Relaxed structures: LaGaSe2

One point defect at a time was put into LaGaSe2: La vacancy; Ga-on-La antisite. The perfect cell has 32 atoms. Its lattice was held, and the atoms relaxed.

LaGaSe2 (Pmc21), relaxed in r2SCAN (VASP):
{"group": "Pmc2_1", "cell": {"a": 4.254, "b": 5.87, "c": 8.014}, "sites": [["Ga", "2b", 0.5, 0.4619, 0.1674], ["La", "2a", 0, 0.1293, 0.9992], ["Se", "2a", 0, 0.3745, 0.3578], ["Se", "2b", 0.5, 0.1205, 0.7196]]}

A neutral La vacancy in LaGaSe2 (Pmc21), 32-atom cell, relaxed in r2SCAN (VASP):
31
Lattice="0 5.8696 8.0138 0 -5.8696 8.0138 8.5083 -5.8696 0" pbc="T T T"
Se 2.149 -0.64 1.773
Se 4.384 -3.669 2.731
La 0 -0.794 3.931
La 4.231 -0.814 3.987
Ga 2.07 -2.833 5.382
Ga 6.432 -2.794 5.383
Se 2.229 -5.239 5.736
Se 6.386 -5.242 5.756
Se 2.123 0.628 5.756
Se 0 -2.298 6.948
Se 4.22 -2.261 6.877
Se 0 3.593 6.861
La 4.231 -5.144 7.98
La 4.278 0.726 7.98
La 0 0.76 7.984
Ga 6.388 -3.02 9.237
Ga 2.12 2.849 9.237
Ga 6.564 -8.877 9.483
Ga 1.944 -3.007 9.483
Se 6.403 -6.465 9.822
Se 2.105 -0.595 9.822
Se 6.359 -0.64 9.786
Se 4.124 -3.669 10.745
Se 0 2.249 10.83
Se 0 -3.542 10.965
La 4.278 -0.814 12.001
La 0 -0.638 12.167
Ga 2.076 -2.794 13.397
Ga 6.439 -2.833 13.396
Se 6.279 -5.239 13.75
Se 4.289 -2.261 14.891

A neutral La vacancy in LaGaSe2 (Pmc21), 32-atom cell, relaxed in PBEsol (VASP):
31
Lattice="0 5.7984 7.8222 0 -5.7984 7.8222 8.446 -5.7984 0" pbc="T T T"
Se 2.111 -0.565 1.748
Se 4.313 -3.597 2.741
La 4.214 -0.78 3.9
La 0 -0.747 3.87
Ga 2.078 -2.852 5.166
Ga 6.385 -2.798 5.209
Se 2.177 -5.227 5.659
Se 6.337 -5.222 5.654
Se 2.109 0.577 5.654
Se 4.202 -2.234 6.723
Se 0 3.558 6.712
Se 0 -2.242 6.792
La 4.203 -5.066 7.832
La 4.243 0.733 7.832
La 0 0.767 7.836
Ga 6.557 -8.794 9.04
Ga 1.889 -2.996 9.04
Ga 6.308 -2.954 9.043
Ga 2.138 2.844 9.043
Se 6.353 -6.379 9.593
Se 2.093 -0.58 9.593
Se 6.335 -0.565 9.571
Se 4.133 -3.597 10.563
Se 0 2.234 10.629
Se 0 -3.503 10.694
La 4.232 -0.78 11.723
La 0 -0.653 11.856
Ga 6.368 -2.852 12.988
Ga 2.061 -2.798 13.031
Se 6.269 -5.227 13.482
Se 4.244 -2.234 14.545

A neutral Ga-on-La antisite in LaGaSe2 (Pmc21), 32-atom cell, relaxed in r2SCAN (VASP):
32
Lattice="0 5.8696 8.0138 0 -5.8696 8.0138 8.5083 -5.8696 0" pbc="T T T"
Se 2.156 -0.654 1.811
Se 4.285 -3.657 2.844
La 4.269 -0.791 3.998
La 0 -0.728 3.976
Ga 6.406 -2.785 5.345
Ga 2.114 -2.797 5.367
Se 2.14 -5.208 5.768
Se 6.357 -5.2 5.791
Se 2.151 0.669 5.791
Se 0 -2.128 6.781
Se 0 3.638 6.843
Se 4.242 -2.225 6.863
Ga 0 -5.317 7.847
La 4.209 -5.09 8.032
La 0 0.784 8.009
La 4.299 0.779 8.032
Ga 6.579 -9.015 9.328
Ga 1.929 -3.146 9.328
Ga 6.345 -3.059 9.389
Ga 2.164 2.811 9.389
Se 6.4 -6.533 9.775
Se 2.108 -0.664 9.775
Se 6.352 -0.654 9.825
Se 4.224 -3.657 10.858
Se 0 2.258 10.862
Se 0 -3.562 11.005
La 4.239 -0.791 12.011
La 0 -0.697 12.053
Ga 2.102 -2.785 13.358
Ga 6.394 -2.797 13.381
Se 6.369 -5.208 13.782
Se 4.266 -2.225 14.877

A neutral Ga-on-La antisite in LaGaSe2 (Pmc21), 32-atom cell, relaxed in PBEsol (VASP):
32
Lattice="0 5.7984 7.8222 0 -5.7984 7.8222 8.446 -5.7984 0" pbc="T T T"
Se 2.12 -0.592 1.771
Se 4.25 -3.601 2.802
La 4.24 -0.765 3.913
La 0 -0.718 3.911
Ga 2.106 -2.787 5.184
Ga 6.368 -2.779 5.15
Se 2.12 -5.184 5.666
Se 6.315 -5.18 5.669
Se 2.131 0.619 5.669
Se 4.224 -2.197 6.713
Se 0 -2.132 6.702
Se 0 3.587 6.705
Ga 0 -5.271 7.715
La 0 0.775 7.841
La 4.193 -5.031 7.856
La 4.253 0.768 7.856
Ga 6.58 -8.888 8.972
Ga 1.866 -3.089 8.972
Ga 6.299 -2.994 9.132
Ga 2.147 2.805 9.132
Se 6.348 -6.423 9.558
Se 2.098 -0.625 9.558
Se 6.326 -0.592 9.594
Se 4.196 -3.601 10.625
Se 0 2.24 10.644
Se 0 -3.525 10.76
La 4.206 -0.765 11.735
La 0 -0.688 11.776
Ga 2.078 -2.779 12.973
Ga 6.34 -2.787 13.007
Se 6.326 -5.184 13.488
Se 4.222 -2.197 14.536
